InAl2P2As (P3m1)

The starting structure is that of AlP (F-43m), with 1/3 of the P replaced by As and 1/3 of the Al replaced by In in one ordered arrangement.

Our DFT code relaxed the cell in PBEsol, with our DFT code's soft PAW datasets, plane waves to 420 eV, Gaussian smearing of 0.02 eV. That geometry also served for the hybrid PBE0@PBE (GPAW). A copy was also relaxed with the machine-learned potential MACE-MPA-0.

Computing times, on virtual CPUs of a shared Intel Xeon (Granite Rapids) server
Method | k-points | One run
PBEsol (our DFT code) | 7×7×3 | 23 s on 1 CPU
r2SCAN (our DFT code) | 7×7×3 | 22 s on 1 CPU
PBE0@PBE (GPAW) | 4×4×2 | not given
MACE-MPA-0 | n/a | under 1 s on 1 CPU
One run is the wall time to compute the 6-atom cell from scratch, at fixed geometry with those k-points, plus any analysis of its bands, orbitals and charges, which differs between methods.

The formation energy's elemental references include orthorhombic P.

The crystal is trigonal (P3m1). Its primitive cell in JSON:
{"lattice_angstrom": [[4.0131, 0.0, 0.0], [-2.0065, 3.4754, 0.0], [0.0, 0.0, 9.8164]], "species": ["Al", "Al", "P", "P", "As", "In"], "fractional": [[0.0, 0.0, 0.012], [0.6667, 0.3333, 0.3267], [0.0, 0.0, 0.2536], [0.6667, 0.3333, 0.5665], [0.3333, 0.6667, 0.9291], [0.3333, 0.6667, 0.6621]]}

In has 1 As at 2.62 and 3 P at 2.50 Å.

At 0 K, PBEsol finds no imaginary vibration at the zone centre.

Band gap (eV): PBEsol gives 1.27, PBE0@PBE gives 2.68
Formation energy (eV/atom): PBEsol gives −0.402, MACE-MPA-0 gives −0.442
Volume per atom (Å³): PBEsol gives 22.82, MACE-MPA-0 gives 23.37
Bulk modulus (GPa): PBEsol gives 75, MACE-MPA-0 gives 78
Harmonic-mean electron mass (m_e): PBEsol gives 0.340
Harmonic-mean hole mass (m_e): PBEsol gives 0.25

In PBEsol the gap is indirect; the valence edge is mainly P p and As p.